Relaxed structures: CsCu2I3

In CsCu2I3, every I atom was replaced by Cl or Br. Each began in the structure of CsCu2I3, and the atoms and the lattice relaxed within its symmetry.

CsCu2I3 (Cmcm), relaxed in PBEsol (VASP):
{"group": "Cmcm", "cell": {"a": 10.061, "b": 13.084, "c": 6.095}, "sites": [["Cs", "4c", 0, 0.3374, 0.25], ["Cu", "8e", 0.1298, 0, 0], ["I", "4c", 0, 0.129, 0.75], ["I", "8g", 0.2228, 0.3844, 0.75]]}

CsCu2I3 (Cmcm), relaxed in AM05 (SIESTA):
{"group": "Cmcm", "cell": {"a": 10.189, "b": 13.479, "c": 6.156}, "sites": [["Cs", "4c", 0, 0.3395, 0.25], ["Cu", "8e", 0.1293, 0, 0], ["I", "4c", 0, 0.1282, 0.75], ["I", "8g", 0.2246, 0.3849, 0.75]]}

CsCu2Cl3 (Cmcm), unstable to distortion according to a learned potential, relaxed in AM05 (SIESTA) (doubtful: it relaxed to a cell whose proportions differ from the given one's by over 8%):
{"group": "Cmcm", "cell": {"a": 9.256, "b": 12.269, "c": 5.471}, "sites": [["Cl", "4c", 0, 0.1225, 0.75], ["Cl", "8g", 0.2241, 0.3861, 0.75], ["Cs", "4c", 0, 0.3197, 0.25], ["Cu", "8e", 0.1434, 0, 0]]}

CsCu2Br3 (Cmcm), relaxed in PBEsol (VASP):
{"group": "Cmcm", "cell": {"a": 9.597, "b": 12.446, "c": 5.608}, "sites": [["Br", "4c", 0, 0.1292, 0.75], ["Br", "8g", 0.2218, 0.3842, 0.75], ["Cs", "4c", 0, 0.3282, 0.25], ["Cu", "8e", 0.1354, 0, 0]]}

CsCu2Br3 (Cmcm), relaxed in AM05 (SIESTA):
{"group": "Cmcm", "cell": {"a": 9.701, "b": 12.783, "c": 5.673}, "sites": [["Br", "4c", 0, 0.1276, 0.75], ["Br", "8g", 0.2243, 0.3844, 0.75], ["Cs", "4c", 0, 0.3279, 0.25], ["Cu", "8e", 0.1355, 0, 0]]}

CsCu2Br3 (Cmcm), held on the lattice of CsCu2I3, relaxed in PBEsol (VASP):
{"group": "Cmcm", "cell": {"a": 10.062, "b": 13.081, "c": 6.095}, "sites": [["Br", "4c", 0, 0.1171, 0.75], ["Br", "8g", 0.2415, 0.3939, 0.75], ["Cs", "4c", 0, 0.3094, 0.25], ["Cu", "8e", 0.1285, 0, 0]]}

CsCu2Br3 (Cmcm), held on the lattice of CsCu2I3, relaxed in AM05 (SIESTA):
{"group": "Cmcm", "cell": {"a": 10.172, "b": 13.484, "c": 6.17}, "sites": [["Br", "4c", 0, 0.115, 0.75], ["Br", "8g", 0.2441, 0.3937, 0.75], ["Cs", "4c", 0, 0.3059, 0.25], ["Cu", "8e", 0.1294, 0, 0]]}
